Relaxed structures: Nb2GaC

A uniaxial stress strained Nb2GaC along [11-20]. Positive strain is tensile. The atoms and the rest of the lattice relaxed, so that the only stress is the imposed one.

Nb2GaC (P63/mmc), relaxed in HSE06:
{"group": "P6_3/mmc", "cell": {"a": 3.117, "c": 13.587}, "sites": [["C", "2a", 0, 0, 0], ["Ga", "2c", "1/3", "2/3", 0.25], ["Nb", "4f", "1/3", "2/3", 0.5891]]}

Nb2GaC (P63/mmc), +0.8% uniaxial strain along [11-20], relaxed in r2SCAN:
{"group": "Cmcm", "cell": {"a": 3.163, "b": 5.429, "c": 13.507}, "sites": [["C", "4a", 0, 0, 0], ["Ga", "4c", 0, 0.3316, 0.75], ["Nb", "8f", 0, 0.3336, 0.0901]]}

Nb2GaC (P63/mmc), +0.8% uniaxial strain along [11-20], relaxed in PBEsol:
{"group": "Cmcm", "cell": {"a": 3.143, "b": 5.395, "c": 13.425}, "sites": [["C", "4a", 0, 0, 0], ["Ga", "4c", 0, 0.3315, 0.75], ["Nb", "8f", 0, 0.3337, 0.0898]]}

Nb2GaC (P63/mmc), +0.8% uniaxial strain along [11-20], relaxed in HSE06:
{"group": "Cmcm", "cell": {"a": 3.142, "b": 5.398, "c": 13.534}, "sites": [["C", "4a", 0, 0, 0], ["Ga", "4c", 0, 0.3318, 0.75], ["Nb", "8f", 0, 0.3337, 0.089]]}

Nb2GaC (P63/mmc), +1.6% uniaxial strain along [11-20], relaxed in r2SCAN:
{"group": "Cmcm", "cell": {"a": 3.188, "b": 5.424, "c": 13.462}, "sites": [["C", "4a", 0, 0, 0], ["Ga", "4c", 0, 0.3299, 0.75], ["Nb", "8f", 0, 0.3339, 0.0901]]}

Nb2GaC (P63/mmc), +1.6% uniaxial strain along [11-20], relaxed in PBEsol:
{"group": "Cmcm", "cell": {"a": 3.168, "b": 5.389, "c": 13.381}, "sites": [["C", "4a", 0, 0, 0], ["Ga", "4c", 0, 0.3296, 0.75], ["Nb", "8f", 0, 0.334, 0.0898]]}

Nb2GaC (P63/mmc), +1.6% uniaxial strain along [11-20], relaxed in HSE06:
{"group": "Cmcm", "cell": {"a": 3.167, "b": 5.399, "c": 13.472}, "sites": [["C", "4a", 0, 0, 0], ["Ga", "4c", 0, 0.3304, 0.75], ["Nb", "8f", 0, 0.3339, 0.0889]]}

Nb2GaC (P63/mmc), +2.4% uniaxial strain along [11-20], relaxed in r2SCAN:
{"group": "Cmcm", "cell": {"a": 3.213, "b": 5.419, "c": 13.417}, "sites": [["C", "4a", 0, 0, 0], ["Ga", "4c", 0, 0.3282, 0.75], ["Nb", "8f", 0, 0.3341, 0.09]]}

Nb2GaC (P63/mmc), +2.4% uniaxial strain along [11-20], relaxed in PBEsol:
{"group": "Cmcm", "cell": {"a": 3.193, "b": 5.384, "c": 13.338}, "sites": [["C", "4a", 0, 0, 0], ["Ga", "4c", 0, 0.3278, 0.75], ["Nb", "8f", 0, 0.3344, 0.0897]]}

Nb2GaC (P63/mmc), +2.4% uniaxial strain along [11-20], other dimensions held, relaxed in r2SCAN:
{"group": "Cmcm", "cell": {"a": 3.213, "b": 5.435, "c": 13.552}, "sites": [["C", "4a", 0, 0, 0], ["Ga", "4c", 0, 0.329, 0.75], ["Nb", "8f", 0, 0.334, 0.0895]]}

Nb2GaC (P63/mmc), +2.4% uniaxial strain along [11-20], other dimensions held, relaxed in PBEsol:
{"group": "Cmcm", "cell": {"a": 3.193, "b": 5.4, "c": 13.469}, "sites": [["C", "4a", 0, 0, 0], ["Ga", "4c", 0, 0.3287, 0.75], ["Nb", "8f", 0, 0.3342, 0.0892]]}

Nb2GaC (P63/mmc), +2.4% uniaxial strain along [11-20], other dimensions held, relaxed in HSE06:
{"group": "Cmcm", "cell": {"a": 3.192, "b": 5.4, "c": 13.585}, "sites": [["C", "4a", 0, 0, 0], ["Ga", "4c", 0, 0.3292, 0.75], ["Nb", "8f", 0, 0.3342, 0.0883]]}
